Monoclinic Na3CuH4O4 from first principles

This crystal was built from Na3AgH4O4 (Cm; itself made from NaOH by substitution) by replacing Ag by Cu.

GPAW relaxed the cell in PBEsol, with GPAW's PBE PAW data sets, plane waves to 800 eV, Gaussian smearing of 0.02 eV.

Computing times, on virtual CPUs of a shared server
Method | k-points | One run
PBEsol (GPAW) | 5×5×8 | 5.6 min on 2 CPUs
One run is the wall time to compute the 12-atom cell from scratch, at fixed geometry with those k-points, plus any analysis of its bands, orbitals and charges, which differs between methods.

The cell's proportions changed by 23% as it relaxed. A machine-learned potential finds that this structure, once disturbed, distorts and gains at least 65 meV per atom.

Property | PBEsol
Formation energy (eV/atom) | −1.110
Volume per atom (Å³) | 10.27

It has no band gap in PBEsol. The machine-learned potential SevenNet-l3i5 has no result, as it relaxes the parent to another structure.

The crystal is monoclinic (Cm). Its primitive cell in fractional coordinates:
a, b, c = 6.949, 6.949, 3.292 Å; α, β, γ = 108.65°, 108.65°, 56.25°
H 0.6874 0.6874 0.9746
H 0.7815 0.3526 0.011
H 0.1872 0.1872 0.9713
H 0.3526 0.7815 0.011
O 0.7793 0.2036 0.8746
O 0.6707 0.6707 0.2436
O 0.2036 0.7793 0.8746
O 0.2733 0.2733 0.0781
Na 0.4782 0.4782 0.3586
Na 0.0529 0.5341 0.6072
Na 0.5341 0.0529 0.6072
Cu 0.9993 0.9993 0.3881

Cu has 4 O at 2.15 to 2.16 Å.